Relaxed structures: VTi2ZrN4

Biaxial strain was applied to VTi2ZrN4 in the (010) plane. Positive strain is tensile. Indices refer to the conventional cell of the ordered crystal (P2/m). On the hexagonal axes of the simpler crystal in which V and Zr aren't told apart, (010) is of the type {11-20}. The atoms and the rest of the lattice relaxed, so that the only stress is the imposed one.

VTi2ZrN4 (P2/m), -2% biaxial strain in the (010) plane, spin-polarized, relaxed in PBEsol (VASP):
{"group": "P2/m", "cell": {"a": 5.106, "b": 3.072, "c": 5.158, "beta": 109.56}, "sites": [["N", "2m", 0.2418, 0, 0.756], ["N", "2n", 0.2377, 0.5, 0.2372], ["Ti", "1a", 0, 0, 0], ["Ti", "1e", 0.5, 0.5, 0], ["V", "1f", 0, 0.5, 0.5], ["Zr", "1g", 0.5, 0, 0.5]]}

VTi2ZrN4 (P2/m), -1% biaxial strain in the (010) plane, spin-polarized, relaxed in PBEsol (VASP):
{"group": "P2/m", "cell": {"a": 5.158, "b": 3.05, "c": 5.211, "beta": 109.56}, "sites": [["N", "2m", 0.2422, 0, 0.756], ["N", "2n", 0.2377, 0.5, 0.2368], ["Ti", "1a", 0, 0, 0], ["Ti", "1e", 0.5, 0.5, 0], ["V", "1f", 0, 0.5, 0.5], ["Zr", "1g", 0.5, 0, 0.5]]}

VTi2ZrN4 (P2/m), +1% biaxial strain in the (010) plane, spin-polarized, relaxed in PBEsol (VASP):
{"group": "P2/m", "cell": {"a": 5.262, "b": 3.01, "c": 5.316, "beta": 109.56}, "sites": [["N", "2m", 0.2432, 0, 0.7559], ["N", "2n", 0.2376, 0.5, 0.2361], ["Ti", "1a", 0, 0, 0], ["Ti", "1e", 0.5, 0.5, 0], ["V", "1f", 0, 0.5, 0.5], ["Zr", "1g", 0.5, 0, 0.5]]}

VTi2ZrN4 (P2/m), +2% biaxial strain in the (010) plane, spin-polarized, relaxed in PBEsol (VASP):
{"group": "P2/m", "cell": {"a": 5.314, "b": 2.992, "c": 5.369, "beta": 109.56}, "sites": [["N", "2m", 0.2435, 0, 0.7556], ["N", "2n", 0.2375, 0.5, 0.2357], ["Ti", "1a", 0, 0, 0], ["Ti", "1e", 0.5, 0.5, 0], ["V", "1f", 0, 0.5, 0.5], ["Zr", "1g", 0.5, 0, 0.5]]}

VTi2ZrN4 (P2/m), +2% biaxial strain in the (010) plane, other dimensions held, spin-polarized, relaxed in PBEsol (VASP):
{"group": "P2/m", "cell": {"a": 5.314, "b": 3.029, "c": 5.369, "beta": 109.56}, "sites": [["N", "2m", 0.2438, 0, 0.756], ["N", "2n", 0.2382, 0.5, 0.2363], ["Ti", "1a", 0, 0, 0], ["Ti", "1e", 0.5, 0.5, 0], ["V", "1f", 0, 0.5, 0.5], ["Zr", "1g", 0.5, 0, 0.5]]}
